Computed properties of Sc2PSb (P4/mmm)

This crystal was modelled from La2AsSb (P4/mmm) by replacing As by P, then replacing La by Sc.

Method
Our DFT code relaxed the cell in PBEsol, with our DFT code's soft PAW datasets, plane waves to 420 eV, Gaussian smearing of 0.1 eV. A copy was also relaxed with the hybrid HSE06 (our DFT code), the machine-learned potential MACE-MPA-0 and r2SCAN (VASP).

Computing times, on virtual CPUs of a shared Intel Xeon server
Method | k-points | One run
PBEsol (our DFT code) | 9×9×6 | 24 s on 1 CPU
r2SCAN (VASP) | 9×9×6 | not given
TM (VASP) | 9×9×6 | not given
HSE06 (our DFT code) | 7×7×5 | 2.3 min on 2 CPUs
HSE06 (VASP) | 8×8×6 | not given
RPA@r2SCAN (VASP) | n/a | not given
MACE-MPA-0 | n/a | under 1 s on 1 CPU
One run is the wall time to compute the 4-atom cell from scratch, at fixed geometry with those k-points, plus any analysis of its bands, orbitals and charges, which differs between methods. HSE06 (VASP) takes its exact exchange from every second k-point along each axis. The RPA's time for a cell covers about twenty starts of its program, on the primitive cell and several k-meshes, which count as one run.

The formation energy's elemental references include orthorhombic P. HSE06 tends to make a metal's bands too wide and its moments too large, so a GGA is often nearer to measurement. The density of states is a broadened average over interpolated bands, and can be 20% or more from the value at the Fermi level itself.

Structure
{"space_group": "P4/mmm (No. 123)", "abc_angstrom": [3.924, 3.924, 5.552], "angles": [90, 90, 90], "sites": [["P", "1c", 0.5, 0.5, 0], ["Sb", "1b", 0, 0, 0.5], ["Sc", "1a", 0, 0, 0], ["Sc", "1d", 0.5, 0.5, 0.5]]}

Properties
Property | PBEsol | HSE06 | MACE-MPA-0 | r2SCAN
Formation energy (eV/atom) | −1.144 | −1.293 | −1.070 | −1.280
Volume per atom (Å³) | 21.38 | 22.06 | 22.31 | 22.31
Bulk modulus (GPa) | n/a | n/a | 75 | n/a
Density of states at E_F (states/eV per atom) | 0.14 | 0.08 | n/a | 0.10
Highest phonon at Γ (cm⁻¹) | 296 | 288 | 276 | 286

It has no band gap in PBEsol, and the states at the Fermi level are mainly Sc d. It has none in HSE06 either.

Stability
At 0 K, PBEsol finds no imaginary vibration at the zone centre. The RPA's numerical error is about 5 meV per atom in a crystal with a clear gap and 15 in one without, or at times three times that, so it doesn't resolve smaller differences. In RPA@r2SCAN (VASP), at the PBEsol geometry and so with some strain energy, this crystal's formation energy from the elements is −1.203 eV/atom.